Relaxed structures: V4C

In V4C, every V atom was replaced by Fe or Ta. Each began in the structure of V4C, and the atoms and the lattice relaxed within its symmetry.

Fe4C (Pm-3m), held on the lattice of V4C, spin-polarized, relaxed in PBE (VASP):
{"group": "Pm-3m", "cell": {"a": 3.969}, "sites": [["C", "1b", 0.5, 0.5, 0.5], ["Fe", "1a", 0, 0, 0], ["Fe", "3c", 0, 0.5, 0.5]]}
